RuRh2CoAl4 (P4mm)

The starting structure is that of RuAl (Pm-3m), with 1/2 of the Ru replaced by Rh and 1/4 of the Ru replaced by Co in one ordered arrangement.

Method
Structure relaxed by PBEsol in the program VASP. Relaxed separately: the machine-learned potential PET-OMat-S.

Computing times, on virtual CPUs of a shared server
Method | k-points | One run
PBEsol (VASP) | 12×12×3 | 1.8 min on 1 CPU
r2SCAN (VASP) | 12×12×3 | 6 min on 1 CPU
PET-OMat-S | n/a | under 1 s on 1 CPU
One run is the wall time to compute the 8-atom cell from scratch, at fixed geometry with those k-points, plus any analysis of its bands, orbitals and charges, which differs between methods.

The density of states is a broadened average over interpolated bands, and can be 20% or more from the value at the Fermi level itself. The properties listed below are for a state with no moment on Co.

Structure
The crystal is tetragonal (P4mm). Its primitive cell in fractional coordinates:
a, b, c = 2.942, 2.942, 11.732 Å; α, β, γ = 90°, 90°, 90°
Al 0 0 0.9981
Al 0 0 0.7404
Al 0 0 0.5051
Al 0 0 0.2564
Co 0.5 0.5 0.6261
Ru 0.5 0.5 0.3808
Rh 0.5 0.5 0.8695
Rh 0.5 0.5 0.1236

Properties
Property | PBEsol | PET-OMat-S
Formation energy (eV/atom) | −0.872 | −0.863
Volume per atom (Å³) | 12.70 | 13.07
Bulk modulus (GPa) | 209 | 186
Density of states at E_F (states/eV per atom) | 0.30 | n/a
Shear modulus (GPa) | 121 | 107
Debye temperature from elasticity (K) | 561 | 531
Highest phonon at Γ (cm⁻¹) | 413 | 391

It has no band gap in PBEsol, and the states at the Fermi level are mainly Co d and Ru d.

Stability
At 0 K, PBEsol finds no imaginary vibration at the zone centre.